BeAu2SiTeSe3 (P1)

This crystal was derived from BeAg2SiTe4 (I-4) by replacing 75% of the Te by Se in an ordered pattern, then replacing Ag by Au.

PBEsol: plane-wave DFT (GPAW), gave the structure
HSE06: hybrid DFT (VASP), at the PBEsol geometry
r2SCAN: meta-GGA DFT (VASP), at the PBEsol geometry
DSH: dielectric-dependent hybrid DFT (VASP), at the PBEsol geometry

Computing times, on virtual CPUs of a shared Intel Xeon server
Method | k-points | One run
PBEsol (GPAW) | 5×5×7 | 3.4 min on 4 CPUs
r2SCAN (VASP) | 5×5×7 | not given
DSH (VASP) | 3×3×4 | not given
HSE06 (VASP) | 3×3×4 | not given
One run is the wall time to compute the 8-atom cell from scratch, at fixed geometry with those k-points, plus any analysis of its bands, orbitals and charges, which differs between methods. One run of DSH (VASP) leaves out the run for its permittivity. Semilocal runs correct the energies, forces and stresses of HSE06 (VASP) for a coarse k-mesh, and a single run's time leaves them out.

Spin-orbit coupling is left out of the properties listed below, though the crystal holds Te. DSH is the doubly screened hybrid on PBE, with full exact exchange at short range, a share 1/ε∞ at long range, and a range that follows from the valence electrons' density. By the cell's electronic permittivity in PBEsol, 1/ε∞ is 8.5%. The HSE06 k-mesh is coarse, which can put its gap about 0.05 eV off.

The crystal is triclinic (P1). Its primitive cell in POSCAR format:
BeAu2SiTeSe3
1.0
-2.9211 3.0366 5.3225
2.9202 -2.7918 5.186
2.9714 2.8406 -5.187
Be Si Au Se Te
1 1 2 3 1
Direct
0.5405 0.5427 0.061
0.7215 0.2591 0.5012
0.0495 0.9487 0.0267
0.183 0.7151 0.3688
0.4335 0.8745 0.0256
0.8072 0.3358 0.9434
0.6221 0.6173 0.4864
0.1426 0.2067 0.5869

Be has 3 Se at 2.23 to 2.24 and 1 Te at 2.47 Å; Si has 3 Se at 2.31 to 2.34 and 1 Te at 2.53 Å.

Property | Method and value
Band gap (eV) | PBEsol gives 0.92, HSE06 gives 1.81, r2SCAN gives 1.32, DSH gives 1.87
Formation energy (eV/atom) | PBEsol gives −0.204
Volume per atom (Å³) | PBEsol gives 22.73
Harmonic-mean electron mass (m_e) | r2SCAN gives 0.173
Harmonic-mean hole mass (m_e) | r2SCAN gives 0.28

In PBEsol the gap is direct; the valence edge is mainly Se p and Au d. The machine-learned potential PET-MAD-S 1.6 has no result, as it relaxes the crystal to another structure.